Crystal record: Bi3ScO6 (R-3)

This crystal was derived from Y3ScO6 (R-3) by replacing Y by Bi.

How was it computed?
Structure relaxed by r2SCAN in the program VASP. Also run on that structure: the hybrid HSE06 (VASP). Relaxed separately: PBEsol (VASP).

Computing times, on virtual CPUs of a shared Intel Xeon server
Method | k-points | One run
r2SCAN (VASP) | 3×3×3 | 5 min on 2 CPUs
PBEsol (VASP) | 3×3×3 | 5 min on 1 CPU
OFR2 (VASP) | 3×3×3 | 7.7 min on 1 CPU
HSE06 (VASP) | 2×2×2 | 5.1 min on 16 CPUs
One run is the wall time to compute the 20-atom cell from scratch, at fixed geometry with those k-points, plus any analysis of its bands, orbitals and charges, which differs between methods.

Spin-orbit coupling is left out of the properties listed below, though the crystal holds Bi. Optical values are for the mean permittivity over polarisations, from direct transitions, broadened by 0.1 eV or more, and lack excitons, local fields and phonons. They have a k-mesh of their own (4×4×4), which can leave them a few per cent off. For HSE06 they come from the transitions of r2SCAN, all moved by the difference between the direct gaps, which can jump by a few tenths of an eV where that gap changes its k-point or its bands. The onset of absorption is not the band gap. In tests on known crystals, it was typically 23% too low in PBEsol and 8% too low in r2SCAN, but 9% too high with the hybrid HSE06.

What does the calculation predict?
Property | r2SCAN | HSE06 | PBEsol
Band gap (eV) | 2.74 | 3.43 | 2.24
Formation energy (eV/atom) | −1.905 | n/a | −1.843
Volume per atom (Å³) | 16.04 | n/a | 15.65
Onset of strong absorption (10 per μm), in eV | 3.39 | 4.03 | 2.89

In r2SCAN the gap is indirect; the valence edge is mainly O p; the conduction edge is mainly Bi p and O p.

What is known of its stability?
At 0 K, the machine-learned potential SevenNet-0 finds no imaginary vibration at the zone centre.

Where are the atoms?
The crystal is trigonal (R-3). Its primitive cell in extended XYZ format, in Å:
20
Lattice="5.0981 2.9434 3.563 -5.0981 2.9434 3.563 0 -5.8868 3.563" pbc="T T T"
O 4.437 -1.411 5.812
O -4.437 1.411 4.877
O -0.997 4.548 5.812
O 0.997 -4.548 4.877
O -3.44 -3.137 5.812
O 3.44 3.137 4.877
O -0.483 1.738 4.203
O 0.483 -1.738 6.486
O -1.264 -1.287 4.203
O 1.264 1.287 6.486
O 1.747 -0.451 4.203
O -1.747 0.451 6.486
Sc 0 0 0
Sc 0 0 5.345
Bi -0.832 -3.601 5.724
Bi 0.832 3.601 4.965
Bi 3.534 1.08 5.724
Bi -3.534 -1.08 4.965
Bi -2.703 2.521 5.724
Bi 2.703 -2.521 4.965